Relaxed structures: IrCoSi2

A uniaxial stress strained IrCoSi2 along [001]. Positive strain is tensile. The atoms and the rest of the lattice relaxed, so that the only stress is the imposed one.

IrCoSi2 (P21), -1.2% uniaxial strain along [001], relaxed in PBEsol (VASP):
{"group": "P2_1", "cell": {"a": 4.524, "b": 4.613, "c": 4.585, "beta": 90.2}, "sites": [["Co", "2a", 0.1524, 0.1552, 0.9087], ["Ir", "2a", 0.3455, 0.8513, 0.3945], ["Si", "2a", 0.1483, 0.3421, 0.3909], ["Si", "2a", 0.3254, 0.6514, 0.9117]]}

IrCoSi2 (P21), +1.2% uniaxial strain along [001], relaxed in PBEsol (VASP):
{"group": "P2_1", "cell": {"a": 4.541, "b": 4.576, "c": 4.634, "beta": 90.11}, "sites": [["Co", "2a", 0.0951, 0.1562, 0.1495], ["Ir", "2a", 0.3938, 0.3515, 0.6552], ["Si", "2a", 0.0904, 0.6498, 0.321], ["Si", "2a", 0.3938, 0.8425, 0.8515]]}

IrCoSi2 (P21), +2.4% uniaxial strain along [001], relaxed in PBEsol (VASP):
{"group": "P2_1", "cell": {"a": 4.523, "b": 4.557, "c": 4.689, "beta": 90.3}, "sites": [["Co", "2a", 0.0975, 0.156, 0.1472], ["Ir", "2a", 0.3926, 0.352, 0.6548], ["Si", "2a", 0.092, 0.6492, 0.3183], ["Si", "2a", 0.3947, 0.8427, 0.8515]]}

IrCoSi2 (P21), +2.4% uniaxial strain along [001], other dimensions held, relaxed in PBEsol (VASP):
{"group": "P2_1", "cell": {"a": 4.562, "b": 4.594, "c": 4.689, "beta": 90.06}, "sites": [["Co", "2a", 0.0965, 0.344, 0.8529], ["Ir", "2a", 0.3927, 0.1479, 0.3449], ["Si", "2a", 0.0914, 0.8502, 0.6805], ["Si", "2a", 0.3952, 0.6578, 0.1486]]}
